Relaxed structures: MnNiP

In MnNiP, every Ni atom was replaced by Co or Cu. Each began in the structure of MnNiP, and the atoms and the lattice relaxed within its symmetry.

MnCoP (Pnma), spin-polarized, relaxed in LDA (Quantum ESPRESSO):
{"group": "Pnma", "cell": {"a": 5.644, "b": 3.4, "c": 6.519}, "sites": [["Co", "4c", 0.1431, 0.25, 0.5635], ["Mn", "4c", 0.0292, 0.25, 0.1678], ["P", "4c", 0.2378, 0.75, 0.3743]]}

MnCuP (Pnma), spin-polarized, relaxed in LDA (Quantum ESPRESSO) (doubtful):
{"group": "Pnma", "cell": {"a": 5.713, "b": 3.353, "c": 6.852}, "sites": [["Cu", "4c", 0.1261, 0.25, 0.5629], ["Mn", "4c", 0.0528, 0.25, 0.1646], ["P", "4c", 0.2249, 0.25, 0.8708]]}

MnCuP (Pnma), held on the lattice of MnNiP, spin-polarized, relaxed in LDA (Quantum ESPRESSO):
{"group": "Pnma", "cell": {"a": 5.566, "b": 3.43, "c": 6.598}, "sites": [["Cu", "4c", 0.133, 0.25, 0.5557], ["Mn", "4c", 0.0425, 0.25, 0.1669], ["P", "4c", 0.2259, 0.25, 0.871]]}
